Fe4SbP10 (R3m)

The starting structure is that of Cu4SnP10 (R3m), with Cu replaced by Fe, and Sn replaced by Sb.

Method
VASP relaxed the atoms and the lattice in PBE, with PBE PAW potentials (P, Fe_pv, Sb), a 520 eV cutoff, Gaussian smearing of 0.1 eV and 5×5×5 k-points along the computed cell's own vectors. The spins are collinear and spin–orbit coupling is left out, so no moment has an orbital part. An atom's moment is the part within a sphere round it, so the atoms' moments needn't add up to the cell's. In a test, such moments on V to Ni lay typically 0.2 to 0.4 μB from measured ordered moments. In a test, a search of spin orders like the one below ended with antiparallel spins for three in four known antiferromagnets, and with parallel ones for seven in eight ferromagnets.

Computing times, on virtual CPUs of a shared Intel Xeon server
Method | k-points | Work | Runs | Total CPU time
PBE (VASP) | 5×5×5 | 1 cell of 15 atoms, relaxed | 10 | 1.8 h
A total includes any relaxation, mostly from another method's geometry, and further runs for band edges, spin states, other properties or references, whose cells and meshes can differ.

A machine-learned potential finds that the relaxed structure, once disturbed, distorts and gains about 106 meV per atom or more. The PBE formation energy is against the pure elements, each relaxed by the same method, and has no fitted corrections. In a test on known compounds, such values lay typically 0.05 eV per atom from measured enthalpies, and over 0.18 in one case of ten. It doesn't show whether the crystal is stable against other compounds.

Results
Net spin moment of the 15-atom cell: PBE gives 7.71 μB
Formation energy: PBE gives 0.018 eV/atom
Volume: PBE gives 16.77 Å³ per atom

In PBE the state given has parallel spins, and no gap or one of under 0.1 eV. Its spins started with sizes of 3 μB on Fe. The crystal was first relaxed from a start with parallel spins, and two other patterns of signs were then tried at that geometry. The first state is the one given. The nearest other had antiparallel spins that don't cancel, with a net moment of 4.59 μB for this cell, and lay 7 meV per atom of Fe above it. So small a difference leaves the true order open. The relaxation kept the symmetry of the atoms and their starting spins. Any distortions of under 0.02 Å were then averaged out.

Structure
The crystal is trigonal (R3m). Its 15-atom cell in extended XYZ format, in Å:
15
Lattice="3.4737 2.0055 6.0188 -3.4737 2.0055 6.0188 0 -4.011 6.0188" pbc="T T T"
P 0 -1.915 3.095
P -1.659 0.958 3.095
P 0 0 15.81
P 0 2.086 12.904
P 1.631 0.941 11.937
P 1.659 0.958 3.095
P 1.807 -1.043 12.904
P -1.807 -1.043 12.904
P -1.631 0.941 11.937
P 0 -1.883 11.937
Fe 0 0 18.009
Fe 1.262 0.729 9.719
Fe 0 -1.457 9.719
Fe -1.262 0.729 9.719
Sb 0 0 7.502

Spin moments in μB, in the same order of atoms:
PBE: −0.01 −0.01 0.02 0.00 0.01 −0.01 0.00 0.00 0.01 0.01 1.35 2.01 2.01 2.01 −0.02